Relaxed structures: LaYAl2O6

Biaxial strain was applied to LaYAl2O6 in the (001) plane. Positive strain is tensile. The atoms and the rest of the lattice relaxed, so that the only stress is the imposed one.

LaYAl2O6 (I-42m), -0.8% biaxial strain in the (001) plane, relaxed in PBEsol (VASP):
{"group": "I-42m", "cell": {"a": 5.215, "c": 7.583}, "sites": [["Al", "4d", 0, 0.5, 0.25], ["La", "2b", 0, 0, 0.5], ["O", "4c", 0, 0.5, 0], ["O", "8i", 0.1993, 0.1993, 0.7622], ["Y", "2a", 0, 0, 0]]}

LaYAl2O6 (I-42m), +1.6% biaxial strain in the (001) plane, other dimensions held, relaxed in PBEsol (VASP):
{"group": "I-42m", "cell": {"a": 5.341, "c": 7.538}, "sites": [["Al", "4d", 0, 0.5, 0.25], ["La", "2b", 0, 0, 0.5], ["O", "4c", 0, 0.5, 0], ["O", "8i", 0.1986, 0.1986, 0.7618], ["Y", "2a", 0, 0, 0]]}
